Relaxed structures: WReSe4

In WReSe4, every Se atom was replaced by S or Te. Each began in the structure of WReSe4, and the atoms and the lattice relaxed within its symmetry.

WReTe4 (P-6m2), spin-polarized, unstable to distortion according to a learned potential, relaxed in rev-vdW-DF2 (VASP):
{"group": "P-6m2", "cell": {"a": 3.592, "c": 13.766}, "sites": [["Re", "1c", "1/3", "2/3", 0], ["Te", "2h", "1/3", "2/3", 0.3691], ["Te", "2i", "2/3", "1/3", 0.125], ["W", "1f", "2/3", "1/3", 0.5]]}

WReS4 (P-6m2), held on the lattice of WReSe4, relaxed in rev-vdW-DF2 (VASP):
{"group": "P-6m2", "cell": {"a": 3.308, "c": 12.925}, "sites": [["Re", "1c", "1/3", "2/3", 0], ["S", "2h", "1/3", "2/3", 0.3814], ["S", "2i", "2/3", "1/3", 0.1128], ["W", "1f", "2/3", "1/3", 0.5]]}
